Magnetic moments of GdFe4P12 (Im-3)

The starting structure is Materials Project mp-1212761.

VASP relaxed the atoms and the lattice in PBE+U, with PBE PAW potentials (P, Fe_pv, Gd), a 520 eV cutoff, Gaussian smearing of 0.1 eV, U = 6 eV on Gd f and 5×5×5 k-points along the computed cell's own vectors. The spins are collinear and spin–orbit coupling is left out, so no moment has an orbital part. An atom's moment is the part within a sphere round it, so the atoms' moments needn't add up to the cell's.

Computing times, on virtual CPUs of a shared Intel Xeon server
Method | k-points | Work | Runs | Total CPU time
PBE+U (VASP) | 5×5×5 | 1 cell of 17 atoms, relaxed | 3 | 25 min
A total includes any relaxation, mostly from another method's geometry, and further runs for band edges, spin states, other properties or references, whose cells and meshes can differ.

The PBE+U formation energy is against the pure elements, each relaxed by the same method, and has no fitted corrections. In a test on known compounds, such values lay typically 0.05 eV per atom from measured enthalpies, and over 0.18 in one case of ten. It doesn't show whether the crystal is stable against other compounds.

Property | Method and value
Net spin moment of the 17-atom cell | PBE+U gives 6.67 μB
Formation energy | PBE+U gives −0.614 eV/atom
Volume | PBE+U gives 13.92 Å³ per atom

In PBE+U the state given has parallel spins, and no gap or one of under 0.1 eV. Its spins started with sizes of 3 μB on Fe and 7 μB on Gd. The crystal was first relaxed from a start with the spin of Gd opposed to those of the 3d metals, and one other pattern of signs was then tried at that geometry. That ended with much the same moments as the first. An order that wasn't tried may lie lower. The relaxation kept the symmetry of the atoms and their starting spins. Any distortions of under 0.02 Å were then averaged out.

The crystal is cubic (Im-3). Its 17-atom cell in JSON:
{"lattice_angstrom": [[-3.8963, 3.8963, 3.8963], [3.8963, -3.8963, 3.8963], [3.8963, 3.8963, -3.8963]], "species": ["P", "P", "P", "P", "P", "P", "P", "P", "P", "P", "P", "P", "Fe", "Fe", "Fe", "Fe", "Gd"], "fractional": [[0.4969, 0.6478, 0.8491], [0.5031, 0.3522, 0.1509], [0.7986, 0.6478, 0.1509], [0.2014, 0.3522, 0.8491], [0.8491, 0.2014, 0.3522], [0.1509, 0.7986, 0.6478], [0.1509, 0.5031, 0.3522], [0.8491, 0.4969, 0.6478], [0.6478, 0.1509, 0.7986], [0.3522, 0.8491, 0.2014], [0.3522, 0.1509, 0.5031], [0.6478, 0.8491, 0.4969], [0.5, 0.0, 0.0], [0.0, 0.5, 0.0], [0.0, 0.0, 0.5], [0.5, 0.5, 0.5], [0.0, 0.0, 0.0]]}

Spin moments in μB, in the same order of atoms:
PBE+U: −0.01 −0.01 −0.01 −0.01 −0.01 −0.01 −0.01 −0.01 −0.01 −0.01 −0.01 −0.01 −0.08 −0.08 −0.08 −0.08 6.88

The measured lattice constant a is 7.7949 Å (Jeitschko et al., 2000; the middle of 3 reports), while PBE+U gives 7.793 Å.